Crystal record: Pt6AlGa (Fm-3m)

This crystal was derived from Pt3Al (Pm-3m) by making a 1 + 1 superlattice of Al and Ga (111) planes.

The geometry is from r2SCAN (VASP, 450 eV cutoff) under symmetry constraints. Values from the machine-learned potential PET-MAD-S 1.6 follow a separate relaxation.

Computing times, on virtual CPUs of a shared AMD EPYC server
Method | k-points | One run
r2SCAN (VASP) | 8×8×8 | not given
r2SCAN (GPAW) | 8×8×8 | 2 min on 8 CPUs
r2SCAN+rVV10 (VASP) | 8×8×8 | not given
PET-MAD-S 1.6 | n/a | under 1 s on 1 CPU
One run is the wall time to compute the 8-atom cell from scratch, at fixed geometry with those k-points, plus any analysis of its bands, orbitals and charges, which differs between methods.

A machine-learned potential finds that this structure, once disturbed, distorts and gains at least 7 meV per atom. The density of states is a broadened average over interpolated bands, and can be 20% or more from the value at the Fermi level itself. The k-mesh alone can make changes of about 3% in the density of states, so its trend here is hardly resolved.

The crystal is cubic (Fm-3m). Its primitive cell in fractional coordinates:
a, b, c = 5.517, 5.517, 5.517 Å; α, β, γ = 60°, 60°, 60°
Ga 0 0 0
Al 0.5 0.5 0.5
Pt 0 0.5 0
Pt 0.5 0 0.5
Pt 0.5 0.5 0
Pt 0 0 0.5
Pt 0.5 0 0
Pt 0 0.5 0.5

At 0 K, PET-MAD-S 1.6 finds it unstable, with imaginary vibration at the zone centre (down to 37i cm⁻¹).

Formation energy (eV/atom): r2SCAN gives −0.592, PET-MAD-S 1.6 gives −0.593
Volume per atom (Å³): r2SCAN gives 14.84, PET-MAD-S 1.6 gives 14.86
Bulk modulus (GPa): PET-MAD-S 1.6 gives 215
Density of states within 0.4 eV of E_F (states/eV per atom): r2SCAN gives 0.57

It has no band gap in r2SCAN, and the states at the Fermi level are mainly Pt d.